Relaxed structures: C6H8N3O5Re

In C6H8N3O5Re, every O atom was replaced by S, Se or Te. Each began in the structure of C6H8N3O5Re, and the atoms and the lattice relaxed within its symmetry.

C6H8N3O5Re (P-1), relaxed in r2SCAN+D3(BJ) (our DFT code):
{"group": "P-1", "cell": {"a": 5.041, "b": 9.034, "c": 10.487, "alpha": 75.05, "beta": 86.15, "gamma": 84.86}, "sites": [["C", "2i", 0.0439, 0.7315, 0.0845], ["C", "2i", 0.047, 0.8484, 0.1495], ["C", "2i", 0.1325, 0.1439, 0.7469], ["C", "2i", 0.1463, 0.3717, 0.8763], ["C", "2i", 0.2998, 0.6476, 0.438], ["C", "2i", 0.3212, 0.253, 0.7089], ["H", "2i", 0.0016, 0.5981, 0.5751], ["H", "2i", 0.135, 0.0536, 0.6962], ["H", "2i", 0.1734, 0.465, 0.9199], ["H", "2i", 0.1845, 0.7241, 0.0039], ["H", "2i", 0.187, 0.7474, 0.5912], ["H", "2i", 0.1925, 0.9334, 0.1177], ["H", "2i", 0.4677, 0.4384, 0.7493], ["H", "2i", 0.4795, 0.1742, 0.5523], ["N", "2i", 0.1456, 0.6722, 0.5399], ["N", "2i", 0.3232, 0.3612, 0.7762], ["N", "2i", 0.4966, 0.7496, 0.3932], ["O", "2i", 0.0197, 0.2109, 0.2315], ["O", "2i", 0.269, 0.5442, 0.3833], ["O", "2i", 0.45, 0.3979, 0.1595], ["O", "2i", 0.4857, 0.1313, 0.3767], ["O", "2i", 0.4881, 0.1033, 0.1137], ["Re", "2i", 0.3634, 0.2112, 0.2206]]}

C6H8N3O5Re (P-1), relaxed in rVV10 (our DFT code):
{"group": "P-1", "cell": {"a": 5.092, "b": 9.052, "c": 10.526, "alpha": 74.8, "beta": 86.01, "gamma": 84.87}, "sites": [["C", "2i", 0.0451, 0.7328, 0.0834], ["C", "2i", 0.0482, 0.8496, 0.1488], ["C", "2i", 0.1318, 0.1429, 0.7475], ["C", "2i", 0.1452, 0.3709, 0.8779], ["C", "2i", 0.2986, 0.6477, 0.4377], ["C", "2i", 0.3209, 0.2522, 0.7094], ["H", "2i", 0.002, 0.4029, 0.4253], ["H", "2i", 0.1338, 0.0524, 0.6966], ["H", "2i", 0.1724, 0.4639, 0.9221], ["H", "2i", 0.1823, 0.7474, 0.5918], ["H", "2i", 0.1859, 0.7259, 0.0025], ["H", "2i", 0.1943, 0.9346, 0.1173], ["H", "2i", 0.4677, 0.4383, 0.7508], ["H", "2i", 0.4795, 0.174, 0.5515], ["N", "2i", 0.1427, 0.672, 0.5397], ["N", "2i", 0.3227, 0.3608, 0.7774], ["N", "2i", 0.4963, 0.7501, 0.393], ["O", "2i", 0.0181, 0.2097, 0.2331], ["O", "2i", 0.2685, 0.5435, 0.3825], ["O", "2i", 0.4496, 0.3998, 0.157], ["O", "2i", 0.4879, 0.1006, 0.1134], ["O", "2i", 0.4879, 0.1306, 0.3785], ["Re", "2i", 0.3633, 0.2106, 0.2208]]}

C6H8N3O5Re (P-1), relaxed in LDA (SIESTA):
{"group": "P-1", "cell": {"a": 4.744, "b": 8.944, "c": 10.022, "alpha": 75.65, "beta": 88.44, "gamma": 84.01}, "sites": [["C", "2i", 0.0599, 0.719, 0.0812], ["C", "2i", 0.0641, 0.8436, 0.1442], ["C", "2i", 0.1236, 0.142, 0.7489], ["C", "2i", 0.1431, 0.3842, 0.8762], ["C", "2i", 0.2918, 0.6463, 0.4416], ["C", "2i", 0.3205, 0.2525, 0.7071], ["H", "2i", 0.0276, 0.4165, 0.4206], ["H", "2i", 0.1248, 0.0447, 0.6972], ["H", "2i", 0.1591, 0.7448, 0.6042], ["H", "2i", 0.1765, 0.4843, 0.9201], ["H", "2i", 0.2119, 0.7054, 0.9972], ["H", "2i", 0.222, 0.9302, 0.108], ["H", "2i", 0.4871, 0.1709, 0.5379], ["H", "2i", 0.4893, 0.4427, 0.739], ["N", "2i", 0.1254, 0.6648, 0.5473], ["N", "2i", 0.3267, 0.3662, 0.7745], ["N", "2i", 0.491, 0.7515, 0.3988], ["O", "2i", 0.0003, 0.2018, 0.2309], ["O", "2i", 0.2683, 0.54, 0.3807], ["O", "2i", 0.443, 0.3936, 0.1585], ["O", "2i", 0.4898, 0.879, 0.6179], ["O", "2i", 0.4923, 0.0969, 0.1049], ["Re", "2i", 0.3652, 0.2039, 0.2188]]}

C6H8N3S5Re (P-1), relaxed in rVV10 (our DFT code):
{"group": "P-1", "cell": {"a": 6.713, "b": 9.835, "c": 10.828, "alpha": 112.65, "beta": 96.78, "gamma": 99.61}, "sites": [["C", "2i", 0.03, 0.0926, 0.871], ["C", "2i", 0.0345, 0.0652, 0.1733], ["C", "2i", 0.1042, 0.8316, 0.1661], ["C", "2i", 0.2294, 0.1426, 0.252], ["C", "2i", 0.2882, 0.9152, 0.584], ["C", "2i", 0.3619, 0.0615, 0.2877], ["H", "2i", 0.0073, 0.1619, 0.5254], ["H", "2i", 0.0693, 0.8723, 0.8543], ["H", "2i", 0.0695, 0.71, 0.1376], ["H", "2i", 0.0991, 0.6979, 0.502], ["H", "2i", 0.1821, 0.1551, 0.9334], ["H", "2i", 0.2811, 0.2648, 0.287], ["H", "2i", 0.398, 0.8545, 0.2742], ["H", "2i", 0.4066, 0.7499, 0.6173], ["N", "2i", 0.1169, 0.8074, 0.5125], ["N", "2i", 0.2938, 0.9097, 0.2447], ["N", "2i", 0.442, 0.864, 0.6374], ["Re", "2i", 0.2355, 0.5602, 0.7938], ["S", "2i", 0.0892, 0.4636, 0.1983], ["S", "2i", 0.2786, 0.5035, 0.583], ["S", "2i", 0.3079, 0.098, 0.6061], ["S", "2i", 0.3541, 0.4102, 0.8671], ["S", "2i", 0.408, 0.7889, 0.9262]]}

C6H8N3S5Re (P-1), relaxed in HSE06+D3(BJ) (our DFT code):
{"group": "P-1", "cell": {"a": 6.694, "b": 9.754, "c": 10.722, "alpha": 112.26, "beta": 97.24, "gamma": 99.68}, "sites": [["C", "2i", 0.0269, 0.0922, 0.8693], ["C", "2i", 0.0381, 0.065, 0.1735], ["C", "2i", 0.1077, 0.8329, 0.1686], ["C", "2i", 0.2333, 0.1423, 0.2509], ["C", "2i", 0.2869, 0.9152, 0.5846], ["C", "2i", 0.3653, 0.0613, 0.2867], ["H", "2i", 0.0067, 0.1609, 0.5251], ["H", "2i", 0.0658, 0.8725, 0.8543], ["H", "2i", 0.0725, 0.7115, 0.1414], ["H", "2i", 0.0986, 0.6995, 0.5037], ["H", "2i", 0.1795, 0.1549, 0.9307], ["H", "2i", 0.2857, 0.2643, 0.2848], ["H", "2i", 0.4015, 0.8566, 0.2758], ["H", "2i", 0.4022, 0.7516, 0.6215], ["N", "2i", 0.1163, 0.8086, 0.5137], ["N", "2i", 0.2971, 0.9109, 0.2455], ["N", "2i", 0.4387, 0.8647, 0.6393], ["Re", "2i", 0.2325, 0.5606, 0.7942], ["S", "2i", 0.0875, 0.463, 0.1995], ["S", "2i", 0.2749, 0.5058, 0.5858], ["S", "2i", 0.3083, 0.0969, 0.6046], ["S", "2i", 0.3482, 0.4116, 0.8671], ["S", "2i", 0.4033, 0.7863, 0.9254]]}

C6H8N3S5Re (P-1), relaxed in LDA (SIESTA):
{"group": "P-1", "cell": {"a": 6.538, "b": 9.537, "c": 10.113, "alpha": 112.75, "beta": 95.74, "gamma": 99.66}, "sites": [["C", "2i", 0.028, 0.0777, 0.1718], ["C", "2i", 0.0423, 0.084, 0.8688], ["C", "2i", 0.0953, 0.8366, 0.1709], ["C", "2i", 0.2315, 0.1559, 0.2491], ["C", "2i", 0.2822, 0.9138, 0.5836], ["C", "2i", 0.3641, 0.0703, 0.2879], ["H", "2i", 0.0247, 0.1562, 0.5291], ["H", "2i", 0.0557, 0.7083, 0.1438], ["H", "2i", 0.0804, 0.8556, 0.8586], ["H", "2i", 0.0806, 0.692, 0.499], ["H", "2i", 0.2041, 0.149, 0.9324], ["H", "2i", 0.2898, 0.2841, 0.2828], ["H", "2i", 0.3915, 0.7359, 0.6165], ["H", "2i", 0.4035, 0.8596, 0.283], ["N", "2i", 0.1039, 0.8074, 0.509], ["N", "2i", 0.2907, 0.9155, 0.2489], ["N", "2i", 0.4339, 0.8568, 0.6381], ["Re", "2i", 0.2337, 0.5562, 0.797], ["S", "2i", 0.0915, 0.4669, 0.1844], ["S", "2i", 0.2712, 0.5001, 0.5728], ["S", "2i", 0.3123, 0.1036, 0.6087], ["S", "2i", 0.3612, 0.4069, 0.8743], ["S", "2i", 0.4114, 0.786, 0.9345]]}
